Crystal record: ScZr2V (Pmm2)

This crystal was built from ScHf2V (Pmm2; itself made from HfZr by substitution) by replacing Hf by Zr.

Method
The DFT code relaxed the cell in PBE, with the DFT code's soft PAW datasets, plane waves to 420 eV, Gaussian smearing of 0.1 eV. That geometry also served for r2SCAN. A copy was also relaxed with the machine-learned potential PET-OMat-S.

Computing times, on virtual CPUs of a shared Intel Xeon (Granite Rapids) server
Method | k-points | One run
PBE | 12×8×7 | 2.5 min on 2 CPUs
r2SCAN | 12×8×7 | 2.8 min on 2 CPUs
PET-OMat-S | n/a | under 1 s on 1 CPU
One run is the wall time to compute the 4-atom cell from scratch, at fixed geometry with those k-points, plus any analysis of its bands, orbitals and charges, which differs between methods.

A machine-learned potential finds that this structure, once disturbed, distorts and gains at least 45 meV per atom. The density of states is a broadened average over interpolated bands, and can be 20% or more from the value at the Fermi level itself. Bulk ScZr2V was computed with parallel spins. At its relaxed geometry under PBE, the lower of two antiparallel starts ends about 20 meV per magnetic atom higher, and no other order was tried.

Structure
data_ScZr2V
_symmetry_space_group_name_H-M 'Pmm2'
_symmetry_Int_Tables_number 25
_cell_length_a 3.267
_cell_length_b 4.821
_cell_length_c 5.377
_cell_angle_alpha 90
_cell_angle_beta 90
_cell_angle_gamma 90
loop_
_atom_site_label
_atom_site_fract_x
_atom_site_fract_y
_atom_site_fract_z
Sc1 0.5 0 0.5091
V1 0 0 0.0075
Zr1 0.5 0.5 0.1425
Zr2 0 0.5 0.6743

Properties
Property | Method and value
Formation energy (eV/atom) | PBE gives 0.207, PET-OMat-S gives 0.221
Spin moment per atom (μB) | PBE gives 0.26, r2SCAN gives 0.42
Volume per atom (Å³) | PBE gives 21.18, PET-OMat-S gives 21.22
Bulk modulus (GPa) | PET-OMat-S gives 68
Density of states at E_F (states/eV per atom) | PBE gives 1.18, r2SCAN gives 0.86

It has no band gap in PBE, and the states at the Fermi level are mainly Zr d and V d.

Stability
At 0 K, PET-OMat-S finds it unstable, with imaginary vibration in a supercell of 64 atoms (down to 75i cm⁻¹). In PBE it is unstable against its elements.